Relaxed structures: PtNi2B

One point defect at a time was put into PtNi2B: Pt-on-B antisite; Ni vacancy; O interstitial. The perfect cell has 24 atoms. Its lattice was held, and the atoms relaxed.

A neutral Pt-on-B antisite in PtNi2B (Cmcm), 24-atom cell, relaxed in r2SCAN:
{"group": "Amm2", "cell": {"a": 7.041, "b": 8.509, "c": 8.363}, "sites": [["B", "2a", 0, 0, 0.063], ["B", "4d", 0, 0.1721, 0.5527], ["B", "4e", 0.5, 0.175, 0.1156], ["Ni", "4c", 0.1874, 0, 0.4796], ["Ni", "4c", 0.3176, 0, 0.198], ["Ni", "8f", 0.1762, 0.1554, 0.9689], ["Ni", "8f", 0.2784, 0.1957, 0.6865], ["Pt", "2a", 0, 0, 0.7479], ["Pt", "2b", 0.5, 0, 0.6266], ["Pt", "2b", 0.5, 0, 0.931], ["Pt", "4d", 0, 0.1565, 0.2697], ["Pt", "4e", 0.5, 0.1885, 0.3892]]}

A neutral Pt-on-B antisite in PtNi2B (Cmcm), 24-atom cell, relaxed in PBEsol:
{"group": "Amm2", "cell": {"a": 7.027, "b": 8.475, "c": 8.329}, "sites": [["B", "2a", 0, 0, 0.0645], ["B", "4d", 0, 0.173, 0.5535], ["B", "4e", 0.5, 0.175, 0.1153], ["Ni", "4c", 0.189, 0, 0.4797], ["Ni", "4c", 0.3166, 0, 0.1979], ["Ni", "8f", 0.177, 0.1547, 0.9678], ["Ni", "8f", 0.2778, 0.1959, 0.6865], ["Pt", "2a", 0, 0, 0.7473], ["Pt", "2b", 0.5, 0, 0.6267], ["Pt", "2b", 0.5, 0, 0.9305], ["Pt", "4d", 0, 0.1563, 0.2711], ["Pt", "4e", 0.5, 0.188, 0.3892]]}

A neutral Pt-on-B antisite in PtNi2B (Cmcm), 24-atom cell, relaxed in r2SCAN+rVV10:
{"group": "Amm2", "cell": {"a": 7.004, "b": 8.502, "c": 8.333}, "sites": [["B", "2a", 0, 0, 0.0631], ["B", "4d", 0, 0.1722, 0.5529], ["B", "4e", 0.5, 0.1749, 0.1152], ["Ni", "4c", 0.1879, 0, 0.4795], ["Ni", "4c", 0.3172, 0, 0.1979], ["Ni", "8f", 0.1769, 0.1553, 0.9689], ["Ni", "8f", 0.2781, 0.1953, 0.6866], ["Pt", "2a", 0, 0, 0.7485], ["Pt", "2b", 0.5, 0, 0.6261], ["Pt", "2b", 0.5, 0, 0.9303], ["Pt", "4d", 0, 0.1564, 0.2704], ["Pt", "4e", 0.5, 0.1884, 0.389]]}

A neutral Ni vacancy in PtNi2B (Cmcm), 24-atom cell, relaxed in r2SCAN:
23
Lattice="4.2544 -4.1815 0 -4.2544 -4.1815 0 0 0 -7.0415" pbc="T T T"
Ni 0.035 -7.151 -6.55
Ni -1.453 -2.969 -6.55
B -1.411 -6.567 -5.284
B 1.418 -6.381 -5.292
Pt -2.836 -4.956 -5.319
Pt -0.002 -4.732 -5.312
Pt 2.838 -4.732 -5.312
B -0.007 -2.385 -5.284
Ni 0.062 -7.165 -4.027
Ni -1.48 -2.983 -4.027
Ni 1.418 -2.988 -3.987
Ni -1.38 -5.38 -3.046
Ni 1.418 -5.372 -3.023
Ni -0.038 -1.198 -3.046
Pt -2.836 -3.557 -1.763
B 1.418 -1.875 -1.84
B -0.001 -6.019 -1.708
Pt -0.005 -3.545 -1.734
Pt 2.841 -3.545 -1.734
B -1.418 -1.838 -1.708
Ni -1.484 -5.429 -0.46
Ni 1.418 -5.35 -0.466
Ni 0.066 -1.247 -0.46

A neutral Ni vacancy in PtNi2B (Cmcm), 24-atom cell, relaxed in PBEsol:
23
Lattice="4.2373 -4.1644 0 -4.2373 -4.1644 0 0 0 -7.0266" pbc="T T T"
Ni 0.043 -7.128 -6.543
Ni -1.456 -2.963 -6.543
B -1.417 -6.539 -5.3
B 1.412 -6.358 -5.268
Pt -2.825 -4.914 -5.294
Pt -0.001 -4.713 -5.304
Pt 2.825 -4.713 -5.304
B 0.004 -2.374 -5.3
Ni 0.047 -7.137 -4.013
Ni -1.459 -2.972 -4.013
Ni 1.412 -2.973 -3.976
Ni -1.372 -5.351 -3.041
Ni 1.412 -5.348 -3.024
Ni -0.04 -1.186 -3.041
Pt -2.825 -3.544 -1.761
B 1.412 -1.874 -1.841
B -0.002 -5.999 -1.7
Pt -0.006 -3.534 -1.726
Pt 2.831 -3.534 -1.726
B -1.411 -1.834 -1.7
Ni 1.412 -5.318 -0.461
Ni -1.487 -5.412 -0.444
Ni 0.075 -1.247 -0.444

A neutral Ni vacancy in PtNi2B (Cmcm), 24-atom cell, relaxed in r2SCAN+rVV10:
23
Lattice="4.2512 -4.1665 0 -4.2512 -4.1665 0 0 0 -7.004" pbc="T T T"
Ni 0.038 -7.127 -6.521
Ni -1.456 -2.961 -6.521
B -1.417 -6.54 -5.273
B 1.417 -6.365 -5.255
Pt -2.834 -4.919 -5.282
Pt 0.002 -4.71 -5.286
Pt 2.832 -4.71 -5.286
B 0 -2.373 -5.273
Ni 0.052 -7.137 -4
Ni -1.469 -2.971 -4
Ni 1.417 -2.972 -3.963
Ni -1.377 -5.358 -3.032
Ni 1.417 -5.354 -3.014
Ni -0.04 -1.191 -3.032
Pt -2.834 -3.552 -1.754
B 1.417 -1.869 -1.833
B -0.001 -6 -1.697
Pt -0.004 -3.538 -1.721
Pt 2.838 -3.538 -1.721
B -1.416 -1.833 -1.697
Ni 1.417 -5.329 -0.46
Ni -1.488 -5.417 -0.446
Ni 0.071 -1.25 -0.446

A neutral O interstitial in PtNi2B (Cmcm), 24-atom cell, relaxed in r2SCAN:
25
Lattice="4.2544 -4.1815 0 -4.2544 -4.1815 0 0 0 -7.0415" pbc="T T T"
Ni -1.647 -2.911 -6.763
Ni 1.572 -2.911 -6.763
Ni -0.037 -7.213 -6.594
O -0.037 -2.972 -5.802
B -1.459 -6.576 -5.287
B 1.384 -6.576 -5.287
Pt -0.037 -4.985 -5.251
Pt -2.748 -4.758 -5.287
Pt 2.673 -4.758 -5.287
B -0.037 -1.936 -4.873
Ni -0.037 -7.187 -3.996
Ni -1.589 -2.88 -3.867
Ni 1.514 -2.88 -3.867
Ni -1.399 -5.28 -3.002
Ni 1.325 -5.28 -3.002
Ni -0.037 -1.14 -3.049
B -0.037 -6.041 -1.784
Pt -2.908 -3.535 -1.774
Pt 2.834 -3.535 -1.774
Pt -0.037 -3.427 -1.801
B -1.495 -1.771 -1.762
B 1.421 -1.771 -1.762
Ni -1.366 -5.286 -0.523
Ni 1.292 -5.286 -0.523
Ni -0.037 -1.139 -0.506

A neutral O interstitial in PtNi2B (Cmcm), 24-atom cell, relaxed in PBEsol:
25
Lattice="4.2373 -4.1644 0 -4.2373 -4.1644 0 0 0 -7.0266" pbc="T T T"
Ni -1.663 -2.889 -6.753
Ni 1.588 -2.889 -6.753
Ni -0.037 -7.171 -6.586
O -0.037 -2.962 -5.833
B -1.452 -6.535 -5.267
B 1.378 -6.535 -5.267
Pt -2.745 -4.736 -5.277
Pt 2.671 -4.736 -5.277
Pt -0.037 -4.939 -5.226
B -0.037 -1.944 -4.87
Ni -0.037 -7.154 -3.985
Ni -1.566 -2.89 -3.866
Ni 1.492 -2.89 -3.866
Ni -1.4 -5.27 -2.999
Ni 1.326 -5.27 -2.999
Ni -0.037 -1.139 -3.044
B -0.037 -6.021 -1.772
Pt -2.898 -3.528 -1.778
Pt 2.824 -3.528 -1.778
Pt -0.037 -3.417 -1.798
B -1.491 -1.771 -1.745
B 1.417 -1.771 -1.745
Ni -1.356 -5.246 -0.512
Ni 1.282 -5.246 -0.512
Ni -0.037 -1.137 -0.488

A neutral O interstitial in PtNi2B (Cmcm), 24-atom cell, relaxed in r2SCAN+rVV10:
25
Lattice="4.2512 -4.1665 0 -4.2512 -4.1665 0 0 0 -7.004" pbc="T T T"
Ni -1.646 -2.898 -6.732
Ni 1.571 -2.898 -6.732
Ni -0.037 -7.183 -6.562
O -0.037 -2.957 -5.782
B -1.459 -6.547 -5.257
B 1.384 -6.547 -5.257
Pt -2.745 -4.733 -5.261
Pt 2.671 -4.733 -5.261
Pt -0.037 -4.957 -5.217
B -0.037 -1.921 -4.851
Ni -0.037 -7.161 -3.973
Ni -1.579 -2.874 -3.848
Ni 1.505 -2.874 -3.848
Ni -1.4 -5.268 -2.989
Ni 1.325 -5.268 -2.989
Ni -0.037 -1.136 -3.033
B -0.037 -6.025 -1.771
Pt -2.906 -3.531 -1.767
Pt 2.831 -3.531 -1.767
Pt -0.037 -3.423 -1.793
B -1.494 -1.767 -1.748
B 1.42 -1.767 -1.748
Ni -1.363 -5.265 -0.513
Ni 1.288 -5.265 -0.513
Ni -0.037 -1.138 -0.493
